Relaxed structures: CsGeTeS2

In CsGeTeS2, a fraction x of the Te atoms was replaced by Se. Every composition used one cell of 10 atoms with 2 of these sites, and the atoms and the lattice relaxed.

Cs2Ge2TeSeS4 (P1), relaxed in PBEsol:
10
Lattice="6.9699 1.3163 1.2585 -0.9371 7.2744 -0.2162 -2.494 -3.0115 5.8827" pbc="T T T"
Se 0.24 4.647 1.125
Ge 5.056 4.978 1.912
S 3.229 6.009 2.159
Cs 1.782 1.239 2.37
S 5.233 2.925 2.953
S -1.321 2.401 3.584
Te -0.24 -1.344 4.493
Ge -1.79 0.568 4.874
Cs 2.495 5.107 5.504
S 3.01 1.368 5.651

CsGeSeS2 (P1), relaxed in PBEsol:
10
Lattice="6.7762 1.1797 0.9245 -1.0302 7.2446 -0.3888 -2.6229 -3.1215 5.8153" pbc="T T T"
Se 0.283 4.491 1.173
Ge 4.869 4.859 1.514
S 3.154 6.104 1.551
Cs 1.404 0.881 2.077
S 4.695 2.844 2.643
S -1.419 2.338 3.591
Se -0.391 -1.277 4.524
Cs 2.08 4.776 4.646
Ge -1.843 0.433 4.807
S 2.785 1.065 5.229
